Relaxed structures: Mg2La2Sb2N

In Mg2La2Sb2N, every Mg atom was replaced by Cu or Cd. Each began in the structure of Mg2La2Sb2N, and the atoms and the lattice relaxed within its symmetry.

Mg2La2Sb2N (I4/mmm), relaxed in r2SCAN+D3(BJ) (our DFT code):
{"group": "I4/mmm", "cell": {"a": 4.55, "c": 16.023}, "sites": [["La", "4e", 0, 0, 0.1534], ["Mg", "4c", 0, 0.5, 0], ["N", "2a", 0, 0, 0], ["Sb", "4e", 0, 0, 0.3686]]}

Mg2La2Sb2N (I4/mmm), relaxed in mBEEF (VASP):
{"group": "I4/mmm", "cell": {"a": 4.554, "c": 16.053}, "sites": [["La", "4e", 0, 0, 0.1506], ["Mg", "4c", 0, 0.5, 0], ["N", "2a", 0, 0, 0], ["Sb", "4e", 0, 0, 0.3696]]}

Cu2La2Sb2N (I4/mmm), unstable to distortion according to a learned potential, relaxed in PBEsol (our DFT code):
{"group": "I4/mmm", "cell": {"a": 4.467, "c": 15.187}, "sites": [["Cu", "4c", 0, 0.5, 0], ["La", "4e", 0, 0, 0.1499], ["N", "2a", 0, 0, 0], ["Sb", "4e", 0, 0, 0.3807]]}

Cu2La2Sb2N (I4/mmm), unstable to distortion according to a learned potential, relaxed in r2SCAN+D3(BJ) (our DFT code):
{"group": "I4/mmm", "cell": {"a": 4.496, "c": 15.415}, "sites": [["Cu", "4c", 0, 0.5, 0], ["La", "4e", 0, 0, 0.1488], ["N", "2a", 0, 0, 0], ["Sb", "4e", 0, 0, 0.3767]]}

Cu2La2Sb2N (I4/mmm), unstable to distortion according to a learned potential, relaxed in mBEEF (VASP):
{"group": "I4/mmm", "cell": {"a": 4.55, "c": 15.217}, "sites": [["Cu", "4c", 0, 0.5, 0], ["La", "4e", 0, 0, 0.1464], ["N", "2a", 0, 0, 0], ["Sb", "4e", 0, 0, 0.385]]}

Cu2La2Sb2N (I4/mmm), unstable to distortion according to a learned potential, relaxed in HSE06 (our DFT code):
{"group": "I4/mmm", "cell": {"a": 4.598, "c": 15.23}, "sites": [["Cu", "4c", 0, 0.5, 0], ["La", "4e", 0, 0, 0.1469], ["N", "2a", 0, 0, 0], ["Sb", "4e", 0, 0, 0.3821]]}

Cu2La2Sb2N (I4/mmm), unstable to distortion according to a learned potential, relaxed in LDA (CP2K):
{"group": "I4/mmm", "cell": {"a": 4.434, "c": 15.143}, "sites": [["Cu", "4c", 0, 0.5, 0], ["La", "4e", 0, 0, 0.1511], ["N", "2a", 0, 0, 0], ["Sb", "4e", 0, 0, 0.3797]]}

Cd2La2Sb2N (I4/mmm), unstable to distortion according to a learned potential, relaxed in PBEsol (our DFT code):
{"group": "I4/mmm", "cell": {"a": 4.685, "c": 15.892}, "sites": [["Cd", "4c", 0, 0.5, 0], ["La", "4e", 0, 0, 0.1495], ["N", "2a", 0, 0, 0], ["Sb", "4e", 0, 0, 0.363]]}

Cd2La2Sb2N (I4/mmm), unstable to distortion according to a learned potential, relaxed in LDA (VASP):
{"group": "I4/mmm", "cell": {"a": 4.653, "c": 15.755}, "sites": [["Cd", "4c", 0, 0.5, 0], ["La", "4e", 0, 0, 0.1496], ["N", "2a", 0, 0, 0], ["Sb", "4e", 0, 0, 0.3633]]}

Cd2La2Sb2N (I4/mmm), unstable to distortion according to a learned potential, relaxed in r2SCAN+D3(BJ) (our DFT code):
{"group": "I4/mmm", "cell": {"a": 4.714, "c": 16.024}, "sites": [["Cd", "4c", 0, 0.5, 0], ["La", "4e", 0, 0, 0.1496], ["N", "2a", 0, 0, 0], ["Sb", "4e", 0, 0, 0.3624]]}

Cd2La2Sb2N (I4/mmm), unstable to distortion according to a learned potential, relaxed in mBEEF (VASP):
{"group": "I4/mmm", "cell": {"a": 4.767, "c": 15.976}, "sites": [["Cd", "4c", 0, 0.5, 0], ["La", "4e", 0, 0, 0.1466], ["N", "2a", 0, 0, 0], ["Sb", "4e", 0, 0, 0.3643]]}

Cd2La2Sb2N (I4/mmm), unstable to distortion according to a learned potential, relaxed in HSE06 (our DFT code):
{"group": "I4/mmm", "cell": {"a": 4.735, "c": 16.053}, "sites": [["Cd", "4c", 0, 0.5, 0], ["La", "4e", 0, 0, 0.1488], ["N", "2a", 0, 0, 0], ["Sb", "4e", 0, 0, 0.3637]]}

Cd2La2Sb2N (I4/mmm), held on the lattice of Mg2La2Sb2N, relaxed in r2SCAN (our DFT code):
{"group": "I4/mmm", "cell": {"a": 4.58, "c": 16.132}, "sites": [["Cd", "4c", 0, 0.5, 0], ["La", "4e", 0, 0, 0.1517], ["N", "2a", 0, 0, 0], ["Sb", "4e", 0, 0, 0.3606]]}

Cd2La2Sb2N (I4/mmm), held on the lattice of Mg2La2Sb2N, relaxed in PBEsol (our DFT code):
{"group": "I4/mmm", "cell": {"a": 4.534, "c": 15.94}, "sites": [["Cd", "4c", 0, 0.5, 0], ["La", "4e", 0, 0, 0.152], ["N", "2a", 0, 0, 0], ["Sb", "4e", 0, 0, 0.361]]}

Cd2La2Sb2N (I4/mmm), held on the lattice of Mg2La2Sb2N, relaxed in r2SCAN+D3(BJ) (our DFT code):
{"group": "I4/mmm", "cell": {"a": 4.55, "c": 16.023}, "sites": [["Cd", "4c", 0, 0.5, 0], ["La", "4e", 0, 0, 0.1526], ["N", "2a", 0, 0, 0], ["Sb", "4e", 0, 0, 0.3606]]}

Cd2La2Sb2N (I4/mmm), held on the lattice of Mg2La2Sb2N, relaxed in mBEEF (VASP):
{"group": "I4/mmm", "cell": {"a": 4.554, "c": 16.056}, "sites": [["Cd", "4c", 0, 0.5, 0], ["La", "4e", 0, 0, 0.1506], ["N", "2a", 0, 0, 0], ["Sb", "4e", 0, 0, 0.3609]]}

Cd2La2Sb2N (I4/mmm), held on the lattice of Mg2La2Sb2N, relaxed in HSE06 (our DFT code):
{"group": "I4/mmm", "cell": {"a": 4.561, "c": 16.098}, "sites": [["Cd", "4c", 0, 0.5, 0], ["La", "4e", 0, 0, 0.152], ["N", "2a", 0, 0, 0], ["Sb", "4e", 0, 0, 0.361]]}

Cd2La2Sb2N (I4/mmm), held on the lattice of Mg2La2Sb2N, relaxed in LDA (CP2K):
{"group": "I4/mmm", "cell": {"a": 4.519, "c": 15.914}, "sites": [["Cd", "4c", 0, 0.5, 0], ["La", "4e", 0, 0, 0.1526], ["N", "2a", 0, 0, 0], ["Sb", "4e", 0, 0, 0.3603]]}
